Crystal record: InCuSe (Cmme)

InCuSe was built from InCuO (Cmme; itself made from Cu2O by substitution) by replacing O by Se.

How was it computed?
Structure relaxed by LDA in the program VASP. Relaxed separately: the machine-learned potential SevenNet-l3i5.

Computing times, on virtual CPUs of a shared server
Method | k-points | One run
LDA (VASP) | 6×6×8 | 7 min on 1 CPU
rSCAN (VASP) | 6×6×8 | 5.5 min on 8 CPUs
SevenNet-l3i5 | n/a | under 1 s on 1 CPU
One run is the wall time to compute the 6-atom cell from scratch, at fixed geometry with those k-points, plus any analysis of its bands, orbitals and charges, which differs between methods.

The cell's proportions changed by 58% as it relaxed. A machine-learned potential finds that this structure, once disturbed, distorts and gains at least 152 meV per atom. The density of states is a broadened average over interpolated bands, and can be 20% or more from the value at the Fermi level itself.

Where are the atoms?
The crystal is orthorhombic (Cmme). Its primitive cell in POSCAR format:
InCuSe
1.0
5.1748 -2.8035 0
5.1748 2.8035 0
0 0 5.8502
Se Cu In
2 2 2
Direct
0.25 0.75 0.2062
0.75 0.25 0.7938
0.5 0.5 0.5
0 0 0.5
0.5 0 0
0 0.5 0

What is known of its stability?
At 0 K, SevenNet-l3i5 finds it unstable, with imaginary vibration at the zone centre (down to 27i cm⁻¹). In LDA it is unstable against its elements.

What does the calculation predict?
Property | Method and value
Formation energy (eV/atom) | LDA gives 0.138, SevenNet-l3i5 gives 0.008
Volume per atom (Å³) | LDA gives 28.29, SevenNet-l3i5 gives 32.14
Density of states at E_F (states/eV per atom) | LDA gives 0.25
Highest phonon at Γ (cm⁻¹) | SevenNet-l3i5 gives 305

It has no band gap in LDA.